Relaxed structures: Mg3NCl3

In Mg3NCl3, every Mg atom was replaced by Mn, Ni or Zn. Each began in the structure of Mg3NCl3, and the atoms and the lattice relaxed within its symmetry.

Mn3NCl3 (Pm-3m), held on the lattice of Mg3NCl3, spin-polarized, relaxed in PBEsol (Quantum ESPRESSO):
{"group": "Pm-3m", "cell": {"a": 4.871}, "sites": [["Cl", "3d", 0, 0, 0.5], ["Mn", "3c", 0, 0.5, 0.5], ["N", "1b", 0.5, 0.5, 0.5]]}
